Relaxed structures: Li

In pure Li, a fraction x of the Li atoms was replaced by Mg. Every composition used one cell of 4 atoms, and the atoms and the lattice relaxed.

Li3Mg (Fm-3m), relaxed in PBEsol (GPAW):
{"group": "Fm-3m", "cell": {"a": 6.855}, "sites": [["Li", "4b", 0, 0, 0.5], ["Li", "8c", 0.25, 0.25, 0.25], ["Mg", "4a", 0, 0, 0]]}

LiMg3 (Fm-3m), relaxed in PBEsol (GPAW) (doubtful):
{"group": "Fm-3m", "cell": {"a": 6.98}, "sites": [["Li", "4b", 0, 0, 0.5], ["Mg", "4a", 0, 0, 0], ["Mg", "8c", 0.25, 0.25, 0.25]]}

LiMg3 (Fm-3m), relaxed in LDA (VASP):
{"group": "Fm-3m", "cell": {"a": 6.889}, "sites": [["Li", "4b", 0, 0, 0.5], ["Mg", "4a", 0, 0, 0], ["Mg", "8c", 0.25, 0.25, 0.25]]}

Mg (Im-3m), relaxed in LDA (VASP):
{"group": "Im-3m", "cell": {"a": 3.512}, "sites": [["Mg", "2a", 0, 0, 0]]}
